Relaxed structures: Ag

Films of Ag with (0001) faces were cut to different thicknesses. Each has the bulk's composition, and bare surfaces. The in-plane lattice was held at the bulk's, and all atoms relaxed.

The (0001) surface of Ag (P63/mmc), 4.7 Å film, relaxed in r2SCAN (VASP):
2
Lattice="2.9064 0 0 -1.4532 2.5171 0 0 0 15.3386" pbc="T T F"
Ag 1.453 0.839 6.473
Ag 0 0 8.866

The (0001) surface of Ag (P63/mmc), 7.0 Å film, relaxed in r2SCAN (VASP):
3
Lattice="2.9064 0 0 -1.4532 2.5171 0 0 0 17.6773" pbc="T T F"
Ag 1.453 0.839 6.499
Ag 0 0 8.839
Ag 0 1.678 11.178

The (0001) surface of Ag (P63/mmc), 11.7 Å film, relaxed in r2SCAN (VASP):
5
Lattice="2.9064 0 0 -1.4532 2.5171 0 0 0 22.3545" pbc="T T F"
Ag 1.453 0.839 6.457
Ag 0 0 8.821
Ag 0 1.678 11.177
Ag 0 0 13.534
Ag 1.453 0.839 15.898

The (0001) surface of Ag (P63/mmc), 16.4 Å film, relaxed in r2SCAN (VASP):
7
Lattice="2.9064 0 0 -1.4532 2.5171 0 0 0 27.0317" pbc="T T F"
Ag 1.453 0.839 6.428
Ag 0 0 8.786
Ag 0 1.678 11.145
Ag 0 0 13.516
Ag 1.453 0.839 15.887
Ag 0 0 18.246
Ag 0 1.678 20.603
